Relaxed structures: Cr2TaNbO8

In Cr2TaNbO8, every Cr atom was replaced by Al or Fe. Each began in the structure of Cr2TaNbO8, and the atoms and the lattice relaxed within its symmetry.

Al2TaNbO8 (Imm2), held on the lattice of Cr2TaNbO8, relaxed in PBEsol (VASP):
{"group": "Imm2", "cell": {"a": 6.57, "b": 6.578, "c": 5.954}, "sites": [["Al", "2a", 0, 0, 0.2548], ["Al", "2b", 0, 0.5, 0.5018], ["Nb", "2a", 0, 0, 0.7642], ["O", "4c", 0.194, 0, 0.4912], ["O", "4c", 0.1984, 0, 0.0005], ["O", "4d", 0, 0.3011, 0.2514], ["O", "4d", 0, 0.3062, 0.7408], ["Ta", "2b", 0, 0.5, 0.0112]]}
